TaPtS2Te2 (P2/m)

TaPtS2Te2 was derived from NbPtS2Te2 (P2/m; itself made from PtS2 by substitution) by replacing Nb by Ta.

Structure relaxed by rev-vdW-DF2 in the program VASP. Relaxed separately: r2SCAN+rVV10 (VASP).

Computing times, on virtual CPUs of a shared Intel Xeon server
Method | k-points | One run
rev-vdW-DF2 (VASP) | 6×12×7 | 3.1 min on 2 CPUs
r2SCAN+rVV10 (VASP) | 6×12×7 | 3 min on 6 CPUs
One run is the wall time to compute the 6-atom cell from scratch, at fixed geometry with those k-points, plus any analysis of its bands, orbitals and charges, which differs between methods.

A machine-learned potential finds that this structure, once disturbed, distorts and gains at least 81 meV per atom. The formation energy's elemental references include the S8 molecule. The density of states is a broadened average over interpolated bands, and can be 20% or more from the value at the Fermi level itself.

data_TaPtS2Te2
_symmetry_space_group_name_H-M 'P2/m'
_symmetry_Int_Tables_number 10
_cell_length_a 6.11
_cell_length_b 3.472
_cell_length_c 6.802
_cell_angle_alpha 90
_cell_angle_beta 106.01
_cell_angle_gamma 90
loop_
_atom_site_label
_atom_site_fract_x
_atom_site_fract_y
_atom_site_fract_z
S1 0.7408 0 0.2119
Ta1 0.5 0.5 0
Te1 0.2574 0.5 0.2987
Pt1 0 0 0

Property | rev-vdW-DF2 | r2SCAN+rVV10
Formation energy (eV/atom) | −0.475 | n/a
Volume per atom (Å³) | 23.12 | 24.37
Density of states at E_F (states/eV per atom) | 0.55 | 0.61

It has no band gap in rev-vdW-DF2.